Relaxed structures: WMoO6

In WMoO6, every O atom was replaced by S or Se. Each began in the structure of WMoO6, and the atoms and the lattice relaxed within its symmetry.

WMoO6 (P4/mmm), unstable to distortion according to a learned potential, relaxed in revPBE:
{"group": "P4/mmm", "cell": {"a": 3.836, "c": 7.673}, "sites": [["Mo", "1b", 0, 0, 0.5], ["O", "2e", 0, 0.5, 0.5], ["O", "2f", 0, 0.5, 0], ["O", "2g", 0, 0, 0.2502], ["W", "1a", 0, 0, 0]]}

WMoS6 (P4/mmm), unstable to distortion according to a learned potential, relaxed in r2SCAN:
{"group": "P4/mmm", "cell": {"a": 4.661, "c": 9.331}, "sites": [["Mo", "1b", 0, 0, 0.5], ["S", "2e", 0, 0.5, 0.5], ["S", "2f", 0, 0.5, 0], ["S", "2g", 0, 0, 0.2486], ["W", "1a", 0, 0, 0]]}

WMoS6 (P4/mmm), unstable to distortion according to a learned potential, relaxed in revPBE:
{"group": "P4/mmm", "cell": {"a": 4.704, "c": 9.415}, "sites": [["Mo", "1b", 0, 0, 0.5], ["S", "2e", 0, 0.5, 0.5], ["S", "2f", 0, 0.5, 0], ["S", "2g", 0, 0, 0.2487], ["W", "1a", 0, 0, 0]]}

WMoSe6 (P4/mmm), unstable to distortion according to a learned potential, relaxed in r2SCAN:
{"group": "P4/mmm", "cell": {"a": 4.915, "c": 9.843}, "sites": [["Mo", "1b", 0, 0, 0.5], ["Se", "2e", 0, 0.5, 0.5], ["Se", "2f", 0, 0.5, 0], ["Se", "2g", 0, 0, 0.2485], ["W", "1a", 0, 0, 0]]}

WMoSe6 (P4/mmm), unstable to distortion according to a learned potential, relaxed in revPBE:
{"group": "P4/mmm", "cell": {"a": 4.969, "c": 9.951}, "sites": [["Mo", "1b", 0, 0, 0.5], ["Se", "2e", 0, 0.5, 0.5], ["Se", "2f", 0, 0.5, 0], ["Se", "2g", 0, 0, 0.2486], ["W", "1a", 0, 0, 0]]}
